Relaxed structures: La4O4SSe

In La4O4SSe, a fraction x of the S atoms was replaced by Te. Every composition used one cell of 20 atoms with 2 of these sites, and the atoms and the lattice relaxed.

La4O4TeSe (P2/m), relaxed in PBEsol (VASP):
{"group": "P2/m", "cell": {"a": 7.065, "b": 4.071, "c": 7.301, "beta": 90.16}, "sites": [["La", "2m", 0.3385, 0, 0.2101], ["La", "2n", 0.1706, 0.5, 0.8], ["O", "2m", 0.3348, 0, 0.8814], ["O", "2n", 0.1686, 0.5, 0.123], ["Se", "1h", 0.5, 0.5, 0.5], ["Te", "1c", 0, 0, 0.5]]}
